Computed properties of VCo2Al (P4/mmm)

This crystal was modelled from MnCo2Al (Fm-3m) by rearranging the Al and Mn atoms into a pattern of space group P4/mmm, then replacing Mn by V.

Structure relaxed by r2SCAN in the program VASP. Relaxed separately: PBEsol (VASP) and the machine-learned potential MACE-MPA-0.

Computing times, on virtual CPUs of a shared Intel Xeon server
Method | k-points | One run
r2SCAN (VASP) | 5×5×5 | not given
PBEsol (VASP) | 5×5×5 | not given
MACE-MPA-0 | n/a | under 1 s on 1 CPU
PBEsol+DMFT (w2dynamics) | 6×6×6 | 12 min on 16 CPUs
One run is the wall time to compute the 16-atom cell from scratch, at fixed geometry with those k-points, plus any analysis of its bands, orbitals and charges, which differs between methods. DMFT's k-points and times are for primitive cells, which can have fewer atoms, and one run covers its bands and all the iterations of its loop.

r2SCAN tends to overstate a metal's moments. The spins were started parallel, and another order may lie lower.

Formation energy (eV/atom): r2SCAN gives −0.405, PBEsol gives −0.387, MACE-MPA-0 gives −0.359
Spin moment per atom (μB): r2SCAN gives 0.50, PBEsol gives 0.49
Volume per atom (Å³): r2SCAN gives 11.71, PBEsol gives 11.49, MACE-MPA-0 gives 11.87
Bulk modulus (GPa): MACE-MPA-0 gives 182

It has no band gap in r2SCAN, and the states at the Fermi level are mainly V d and Co d. OFR2 in the program VASP has no result, as it failed a test of convergence. Dynamical mean-field theory (PBEsol+DMFT in w2dynamics; U = 7.3 eV and J = 0.88 eV on Co d; U = 4.9 eV and J = 0.64 eV on V d) describes the paramagnet at 600 K. Such results depend on U and J. The paramagnet is a metal whose quasiparticles are damped, so its mass enhancement is rough. It has a mass enhancement of 1.8 and no large unscreened d moment.

A sample of this composition has been made, with a cell that fits Fm-3m (quoted by Meinert et al., 2011).

At 0 K, MACE-MPA-0 finds no imaginary vibration at the zone centre.

data_VCo2Al
_symmetry_space_group_name_H-M 'P4/mmm'
_symmetry_Int_Tables_number 123
_cell_length_a 5.71
_cell_length_b 5.71
_cell_length_c 5.748
_cell_angle_alpha 90
_cell_angle_beta 90
_cell_angle_gamma 90
loop_
_atom_site_label
_atom_site_fract_x
_atom_site_fract_y
_atom_site_fract_z
Al1 0.5 0.5 0.5
Al2 0 0.5 0
V1 0 0 0.5
Al3 0 0 0
V2 0 0.5 0.5
V3 0.5 0.5 0
Co1 0.251 0.251 0.2545